Relaxed structures: Ge3Si11

Hydrostatic pressure was applied to Ge3Si11. The atoms and the lattice relaxed at each pressure.

Ge3Si11 (Imm2), relaxed in r2SCAN+rVV10 (VASP):
{"group": "Imm2", "cell": {"a": 3.875, "b": 3.875, "c": 38.321}, "sites": [["Ge", "2b", 0, 0.5, 0.4646], ["Ge", "2b", 0, 0.5, 0.6079], ["Ge", "2b", 0, 0.5, 0.8918], ["Si", "2a", 0, 0, 0.0713], ["Si", "2a", 0, 0, 0.2146], ["Si", "2a", 0, 0, 0.3552], ["Si", "2a", 0, 0, 0.5012], ["Si", "2a", 0, 0, 0.6444], ["Si", "2a", 0, 0, 0.785], ["Si", "2a", 0, 0, 0.9282], ["Si", "2b", 0, 0.5, 0.0363], ["Si", "2b", 0, 0.5, 0.1794], ["Si", "2b", 0, 0.5, 0.3202], ["Si", "2b", 0, 0.5, 0.7498]]}

Ge3Si11 (Imm2), relaxed in PBE (CP2K):
{"group": "Imm2", "cell": {"a": 3.909, "b": 3.909, "c": 38.645}, "sites": [["Ge", "2a", 0, 0, 0.0353], ["Ge", "2a", 0, 0, 0.6085], ["Ge", "2a", 0, 0, 0.8919], ["Si", "2a", 0, 0, 0.1802], ["Si", "2a", 0, 0, 0.3203], ["Si", "2a", 0, 0, 0.4636], ["Si", "2a", 0, 0, 0.7502], ["Si", "2b", 0, 0.5, 0.0719], ["Si", "2b", 0, 0.5, 0.2152], ["Si", "2b", 0, 0.5, 0.3552], ["Si", "2b", 0, 0.5, 0.4985], ["Si", "2b", 0, 0.5, 0.6453], ["Si", "2b", 0, 0.5, 0.7853], ["Si", "2b", 0, 0.5, 0.9287]]}

Ge3Si11 (Imm2), at 1.5 GPa, relaxed in PBEsol (VASP):
{"group": "Imm2", "cell": {"a": 3.855, "b": 3.855, "c": 38.099}, "sites": [["Ge", "2a", 0, 0, 0.4646], ["Ge", "2a", 0, 0, 0.6078], ["Ge", "2a", 0, 0, 0.8919], ["Si", "2a", 0, 0, 0.0362], ["Si", "2a", 0, 0, 0.1794], ["Si", "2a", 0, 0, 0.3203], ["Si", "2a", 0, 0, 0.7498], ["Si", "2b", 0, 0.5, 0.0713], ["Si", "2b", 0, 0.5, 0.2146], ["Si", "2b", 0, 0.5, 0.3553], ["Si", "2b", 0, 0.5, 0.5012], ["Si", "2b", 0, 0.5, 0.6443], ["Si", "2b", 0, 0.5, 0.785], ["Si", "2b", 0, 0.5, 0.9282]]}

Ge3Si11 (Imm2), at 1.5 GPa, relaxed in r2SCAN+rVV10 (VASP):
{"group": "Imm2", "cell": {"a": 3.856, "b": 3.856, "c": 38.124}, "sites": [["Ge", "2b", 0, 0.5, 0.4646], ["Ge", "2b", 0, 0.5, 0.6079], ["Ge", "2b", 0, 0.5, 0.8918], ["Si", "2a", 0, 0, 0.0713], ["Si", "2a", 0, 0, 0.2146], ["Si", "2a", 0, 0, 0.3552], ["Si", "2a", 0, 0, 0.5012], ["Si", "2a", 0, 0, 0.6444], ["Si", "2a", 0, 0, 0.785], ["Si", "2a", 0, 0, 0.9282], ["Si", "2b", 0, 0.5, 0.0363], ["Si", "2b", 0, 0.5, 0.1794], ["Si", "2b", 0, 0.5, 0.3202], ["Si", "2b", 0, 0.5, 0.7498]]}

Ge3Si11 (Imm2), at 1.5 GPa, relaxed in PBE (CP2K):
{"group": "Imm2", "cell": {"a": 3.886, "b": 3.886, "c": 38.419}, "sites": [["Ge", "2b", 0, 0.5, 0.0353], ["Ge", "2b", 0, 0.5, 0.6085], ["Ge", "2b", 0, 0.5, 0.8919], ["Si", "2a", 0, 0, 0.0719], ["Si", "2a", 0, 0, 0.2152], ["Si", "2a", 0, 0, 0.3552], ["Si", "2a", 0, 0, 0.4985], ["Si", "2a", 0, 0, 0.6453], ["Si", "2a", 0, 0, 0.7853], ["Si", "2a", 0, 0, 0.9287], ["Si", "2b", 0, 0.5, 0.1802], ["Si", "2b", 0, 0.5, 0.3203], ["Si", "2b", 0, 0.5, 0.4636], ["Si", "2b", 0, 0.5, 0.7502]]}

Ge3Si11 (Imm2), at 3 GPa, relaxed in PBEsol (VASP):
{"group": "Imm2", "cell": {"a": 3.836, "b": 3.836, "c": 37.903}, "sites": [["Ge", "2b", 0, 0.5, 0.4646], ["Ge", "2b", 0, 0.5, 0.6078], ["Ge", "2b", 0, 0.5, 0.8919], ["Si", "2a", 0, 0, 0.0713], ["Si", "2a", 0, 0, 0.2146], ["Si", "2a", 0, 0, 0.3553], ["Si", "2a", 0, 0, 0.5011], ["Si", "2a", 0, 0, 0.6443], ["Si", "2a", 0, 0, 0.785], ["Si", "2a", 0, 0, 0.9282], ["Si", "2b", 0, 0.5, 0.0362], ["Si", "2b", 0, 0.5, 0.1794], ["Si", "2b", 0, 0.5, 0.3203], ["Si", "2b", 0, 0.5, 0.7498]]}

Ge3Si11 (Imm2), at 3 GPa, relaxed in r2SCAN+rVV10 (VASP):
{"group": "Imm2", "cell": {"a": 3.837, "b": 3.837, "c": 37.939}, "sites": [["Ge", "2b", 0, 0.5, 0.4646], ["Ge", "2b", 0, 0.5, 0.6079], ["Ge", "2b", 0, 0.5, 0.8918], ["Si", "2a", 0, 0, 0.0713], ["Si", "2a", 0, 0, 0.2146], ["Si", "2a", 0, 0, 0.3552], ["Si", "2a", 0, 0, 0.5012], ["Si", "2a", 0, 0, 0.6444], ["Si", "2a", 0, 0, 0.785], ["Si", "2a", 0, 0, 0.9282], ["Si", "2b", 0, 0.5, 0.0363], ["Si", "2b", 0, 0.5, 0.1794], ["Si", "2b", 0, 0.5, 0.3202], ["Si", "2b", 0, 0.5, 0.7498]]}

Ge3Si11 (Imm2), at 3 GPa, relaxed in PBE (CP2K):
{"group": "Imm2", "cell": {"a": 3.865, "b": 3.865, "c": 38.209}, "sites": [["Ge", "2b", 0, 0.5, 0.0353], ["Ge", "2b", 0, 0.5, 0.6085], ["Ge", "2b", 0, 0.5, 0.8919], ["Si", "2a", 0, 0, 0.0719], ["Si", "2a", 0, 0, 0.2152], ["Si", "2a", 0, 0, 0.3552], ["Si", "2a", 0, 0, 0.4985], ["Si", "2a", 0, 0, 0.6453], ["Si", "2a", 0, 0, 0.7853], ["Si", "2a", 0, 0, 0.9287], ["Si", "2b", 0, 0.5, 0.1801], ["Si", "2b", 0, 0.5, 0.3203], ["Si", "2b", 0, 0.5, 0.4636], ["Si", "2b", 0, 0.5, 0.7502]]}

Ge3Si11 (Imm2), at 6 GPa, relaxed in PBEsol (VASP):
{"group": "Imm2", "cell": {"a": 3.801, "b": 3.801, "c": 37.545}, "sites": [["Ge", "2a", 0, 0, 0.4646], ["Ge", "2a", 0, 0, 0.6078], ["Ge", "2a", 0, 0, 0.8919], ["Si", "2a", 0, 0, 0.0362], ["Si", "2a", 0, 0, 0.1794], ["Si", "2a", 0, 0, 0.3203], ["Si", "2a", 0, 0, 0.7498], ["Si", "2b", 0, 0.5, 0.0713], ["Si", "2b", 0, 0.5, 0.2146], ["Si", "2b", 0, 0.5, 0.3554], ["Si", "2b", 0, 0.5, 0.5011], ["Si", "2b", 0, 0.5, 0.6443], ["Si", "2b", 0, 0.5, 0.7851], ["Si", "2b", 0, 0.5, 0.9282]]}

Ge3Si11 (Imm2), at 6 GPa, relaxed in r2SCAN+rVV10 (VASP):
{"group": "Imm2", "cell": {"a": 3.804, "b": 3.804, "c": 37.602}, "sites": [["Ge", "2b", 0, 0.5, 0.0354], ["Ge", "2b", 0, 0.5, 0.6082], ["Ge", "2b", 0, 0.5, 0.8921], ["Si", "2a", 0, 0, 0.0718], ["Si", "2a", 0, 0, 0.215], ["Si", "2a", 0, 0, 0.3555], ["Si", "2a", 0, 0, 0.4987], ["Si", "2a", 0, 0, 0.6448], ["Si", "2a", 0, 0, 0.7854], ["Si", "2a", 0, 0, 0.9287], ["Si", "2b", 0, 0.5, 0.1798], ["Si", "2b", 0, 0.5, 0.3206], ["Si", "2b", 0, 0.5, 0.4637], ["Si", "2b", 0, 0.5, 0.7502]]}

Ge3Si11 (Imm2), at 6 GPa, relaxed in PBE (CP2K):
{"group": "Imm2", "cell": {"a": 3.828, "b": 3.828, "c": 37.829}, "sites": [["Ge", "2a", 0, 0, 0.0353], ["Ge", "2a", 0, 0, 0.6085], ["Ge", "2a", 0, 0, 0.892], ["Si", "2a", 0, 0, 0.1801], ["Si", "2a", 0, 0, 0.3203], ["Si", "2a", 0, 0, 0.4636], ["Si", "2a", 0, 0, 0.7502], ["Si", "2b", 0, 0.5, 0.0719], ["Si", "2b", 0, 0.5, 0.2152], ["Si", "2b", 0, 0.5, 0.3552], ["Si", "2b", 0, 0.5, 0.4985], ["Si", "2b", 0, 0.5, 0.6452], ["Si", "2b", 0, 0.5, 0.7853], ["Si", "2b", 0, 0.5, 0.9287]]}
